Relaxed structures: Sb4Se3

One point defect at a time was put into Sb4Se3: Se vacancy (6-fold site); Sb vacancy (3-fold site); Sb interstitial. The perfect cell has 28 atoms. Its lattice was held, and the atoms relaxed.

A neutral Se vacancy (6-fold site) in Sb4Se3 (R-3m), 28-atom cell, relaxed in r2SCAN+D3(BJ) (VASP):
{"group": "C2", "cell": {"a": 14.259, "b": 8.233, "c": 14.3, "beta": 109.41}, "sites": [["Sb", "4c", 0.0318, 0.7694, 0.3932], ["Sb", "4c", 0.0353, 0.2436, 0.353], ["Sb", "4c", 0.1029, 0.7518, 0.0601], ["Sb", "4c", 0.1032, 0.2505, 0.0596], ["Sb", "4c", 0.1457, 0.5018, 0.9407], ["Sb", "4c", 0.1479, 0.0007, 0.9418], ["Sb", "4c", 0.214, 0.9847, 0.6357], ["Sb", "4c", 0.2156, 0.4961, 0.6379], ["Se", "2b", 0, 0.5091, 0.5], ["Se", "4c", 0.0828, 0.0008, 0.253], ["Se", "4c", 0.088, 0.4925, 0.2605], ["Se", "4c", 0.1655, 0.2514, 0.7519], ["Se", "4c", 0.1658, 0.7482, 0.7431], ["Se", "4c", 0.2457, 0.7501, 0.5036]]}

A neutral Se vacancy (6-fold site) in Sb4Se3 (R-3m), 28-atom cell, relaxed in rev-vdW-DF2 (VASP):
{"group": "C2", "cell": {"a": 14.433, "b": 8.333, "c": 13.997, "beta": 110.1}, "sites": [["Sb", "4c", 0.0326, 0.7681, 0.3757], ["Sb", "4c", 0.0368, 0.244, 0.3595], ["Sb", "4c", 0.1037, 0.2506, 0.0632], ["Sb", "4c", 0.1038, 0.7484, 0.0627], ["Sb", "4c", 0.1447, 0.4992, 0.9375], ["Sb", "4c", 0.147, 0.9998, 0.941], ["Sb", "4c", 0.2076, 0.993, 0.6358], ["Sb", "4c", 0.2128, 0.4972, 0.6374], ["Se", "2b", 0, 0.5047, 0.5], ["Se", "4c", 0.0813, 0.9997, 0.2471], ["Se", "4c", 0.0857, 0.4979, 0.256], ["Se", "4c", 0.1672, 0.2481, 0.7544], ["Se", "4c", 0.1678, 0.749, 0.753], ["Se", "4c", 0.2482, 0.749, 0.5006]]}

A neutral Sb vacancy (3-fold site) in Sb4Se3 (R-3m), 28-atom cell, relaxed in r2SCAN+D3(BJ) (VASP):
{"group": "R3m", "cell": {"a": 8.233, "c": 40.46}, "sites": [["Sb", "3a", 0, 0, 0.2863], ["Sb", "3a", 0, 0, 0.7099], ["Sb", "3a", 0, 0, 0.8543], ["Sb", "9b", 0.0034, 0.5017, 0.1492], ["Sb", "9b", 0.0045, 0.5022, 0.2886], ["Sb", "9b", 0.0049, 0.5024, 0.713], ["Sb", "9b", 0.0323, 0.5161, 0.8508], ["Se", "3a", 0, 0, 0.416], ["Se", "3a", 0, 0, 0.5828], ["Se", "3a", 0, 0, 0.9998], ["Se", "9b", 0.1688, 0.3376, 0.9173], ["Se", "9b", 0.1696, 0.3393, 0.7494], ["Se", "9b", 0.1705, 0.341, 0.3332]]}

A neutral Sb vacancy (3-fold site) in Sb4Se3 (R-3m), 28-atom cell, relaxed in rev-vdW-DF2 (VASP):
{"group": "R3m", "cell": {"a": 8.333, "c": 39.433}, "sites": [["Sb", "3a", 0, 0, 0.1457], ["Sb", "3a", 0, 0, 0.2871], ["Sb", "3a", 0, 0, 0.7129], ["Sb", "9b", 0.1685, 0.337, 0.6197], ["Sb", "9b", 0.1685, 0.3371, 0.0465], ["Sb", "9b", 0.1688, 0.3376, 0.1853], ["Sb", "9b", 0.1819, 0.3638, 0.481], ["Se", "3a", 0, 0, 0.0008], ["Se", "3a", 0, 0, 0.4215], ["Se", "3a", 0, 0, 0.5819], ["Se", "9b", 0.0036, 0.5018, 0.4182], ["Se", "9b", 0.0042, 0.5021, 0.5812], ["Se", "9b", 0.0059, 0.5029, 0]]}

A neutral Sb interstitial in Sb4Se3 (R-3m), 28-atom cell, relaxed in r2SCAN+D3(BJ) (VASP):
29
Lattice="4.1163 7.1297 0 4.1163 -7.1297 0 4.1163 2.3766 -13.4867" pbc="T T T"
Sb 8.154 -0.041 -11.944
Sb 6.153 3.556 -11.929
Sb 10.229 3.598 -11.854
Sb 8.227 7.066 -11.854
Se 8.099 -2.336 -10.492
Se 6.139 1.059 -10.492
Se 8.204 4.741 -10.322
Se 11.178 1.705 -10.008
Sb 9.056 0.48 -9.263
Sb 6.193 -1.173 -7.439
Sb 4.234 2.449 -7.244
Sb 8.149 2.464 -7.204
Sb 6.205 5.831 -7.204
Sb 6.21 -3.512 -5.77
Sb 4.176 0.011 -5.77
Sb 8.198 -0.016 -5.711
Sb 6.122 3.539 -5.412
Se 6.117 1.141 -3.46
Se 1.994 1.156 -3.465
Se 4.043 4.733 -3.46
Se 4.108 -2.377 -3.386
Sb 6.128 -1.211 -1.955
Sb 4.113 -4.798 -1.939
Sb 2.014 -1.163 -1.939
Sb 4.07 2.354 -1.94
Se 6.114 -3.67 -0.234
Se 3.991 0.007 -0.234
Se 8.209 -0.009 -0.153
Se 6.044 3.494 -0.179

A neutral Sb interstitial in Sb4Se3 (R-3m), 28-atom cell, relaxed in rev-vdW-DF2 (VASP):
29
Lattice="4.1666 7.2167 0 4.1666 -7.2167 0 4.1666 2.4056 -13.1443" pbc="T T T"
Sb 8.209 -0.067 -11.702
Sb 6.196 3.581 -11.477
Sb 10.319 3.649 -11.53
Sb 8.315 7.118 -11.53
Se 8.199 -2.4 -10.108
Se 6.184 1.09 -10.108
Se 8.287 4.789 -9.911
Se 11.241 1.683 -9.751
Sb 9.076 0.433 -9.005
Sb 6.289 -1.176 -7.343
Sb 4.323 2.5 -7.18
Sb 8.279 2.537 -7.058
Sb 6.333 5.907 -7.058
Sb 6.341 -3.537 -5.645
Sb 4.27 0.05 -5.645
Sb 8.318 -0.004 -5.557
Sb 6.204 3.586 -5.288
Se 2.021 1.171 -3.459
Se 4.174 -2.397 -3.367
Se 6.22 1.154 -3.412
Se 4.106 4.817 -3.412
Sb 4.163 -4.86 -1.923
Sb 2.036 -1.175 -1.923
Sb 6.191 -1.232 -1.862
Sb 4.117 2.381 -1.938
Se 6.2 -3.69 -0.177
Se 4.067 0.005 -0.177
Se 6.1 3.526 -0.215
Se 8.311 -0.008 -0.124
